Relaxed structures: W2B

One point defect at a time was put into W2B: W vacancy; N interstitial; H interstitial. The perfect cell has 24 atoms. Its lattice was held, and the atoms relaxed.

A neutral W vacancy in W2B (I4/mcm), 24-atom cell, relaxed in PBEsol (VASP):
{"group": "Imm2", "cell": {"a": 7.837, "b": 9.501, "c": 7.837}, "sites": [["B", "8e", 0.2467, 0.1163, 0.7522], ["B", "8e", 0.2494, 0.3741, 0.7496], ["W", "2a", 0, 0, 0.1574], ["W", "2b", 0, 0.5, 0.1712], ["W", "2b", 0, 0.5, 0.8277], ["W", "4c", 0.1678, 0.5, 0.5028], ["W", "4c", 0.169, 0, 0.4998], ["W", "4d", 0, 0.2398, 0.6764], ["W", "4d", 0, 0.2487, 0.3285], ["W", "8e", 0.1695, 0.2474, 0.9979]]}

A neutral N interstitial in W2B (I4/mcm), 24-atom cell, relaxed in PBEsol (VASP):
{"group": "I4/m", "cell": {"a": 7.837, "c": 9.501}, "sites": [["B", "4e", 0, 0, 0.1181], ["B", "4e", 0, 0, 0.3436], ["B", "8g", 0, 0.5, 0.1239], ["N", "2b", 0, 0, 0.5], ["W", "8h", 0.077, 0.7451, 0.5], ["W", "8h", 0.0855, 0.7489, 0], ["W", "16i", 0.0802, 0.2527, 0.2446]]}

A neutral H interstitial in W2B (I4/mcm), 24-atom cell, relaxed in PBEsol (VASP):
{"group": "I-4m2", "cell": {"a": 7.837, "c": 9.501}, "sites": [["B", "8g", 0.2492, 0.2492, 0], ["B", "8h", 0.2496, 0.2504, 0.75], ["H", "2c", 0, 0.5, 0.25], ["W", "8i", 0, 0.1678, 0.125], ["W", "8i", 0, 0.1693, 0.6252], ["W", "8i", 0, 0.3256, 0.3785], ["W", "8i", 0, 0.3306, 0.875]]}
